Monoclinic La3Au3AlGa5 from first principles

This crystal was modelled from LaAuGa2 (R-3m) by replacing 16.7% of the Ga by Al in an ordered pattern.

How was it computed?
We optimised the atoms and lattice with plane-wave r2SCAN in VASP, keeping the symmetry. For comparison we relaxed it with PBEsol (Quantum ESPRESSO) and the machine-learned potential PET-OMat-S.

Computing times, on virtual CPUs of a shared Intel Xeon server
Method | k-points | One run
r2SCAN (VASP) | 6×6×6 | not given
PBEsol (Quantum ESPRESSO) | 6×6×6 | 8.2 min on 16 CPUs
PET-OMat-S | n/a | under 1 s on 1 CPU
One run is the wall time to compute the 12-atom cell from scratch, at fixed geometry with those k-points, plus any analysis of its bands, orbitals and charges, which differs between methods.

The density of states is a broadened average over interpolated bands, and can be 20% or more from the value at the Fermi level itself.

What does the calculation predict?
Method | Formation energy (eV/atom) | Volume per atom (Å³) | Bulk modulus (GPa) | Density of states within 0.4 eV of E_F (states/eV per atom)
r2SCAN | −0.717 | 22.28 | n/a | 0.44
PBEsol | −0.656 | 21.52 | n/a | 0.48
PET-OMat-S | −0.652 | 22.44 | 69 | n/a

It has no band gap in r2SCAN. r2SCAN in the program GPAW has no result, as it didn't converge within the allowed steps.

What is known of its stability?
At 0 K, PET-OMat-S finds no imaginary vibration in a supercell of 24 atoms.

Where are the atoms?
The crystal is monoclinic (Cm). Its primitive cell in POSCAR format:
La3Au3AlGa5
1.0
0 2.5117 -5.4489
0 5.01 5.4423
6.5248 -3.7609 0.0033
Al Ga La Au
1 5 3 3
Direct
0.5884 0.208 0
0.899 0.5479 0.6655
0.2335 0.8824 0.3345
0.4328 0.7851 0
0.7633 0.1184 0.667
0.0963 0.4514 0.333
0.0032 0.9958 0
0.3296 0.3347 0.6645
0.6651 0.6702 0.3355
0.6609 0.1687 0.3314
0.9982 0.5 0
0.3295 0.8373 0.6686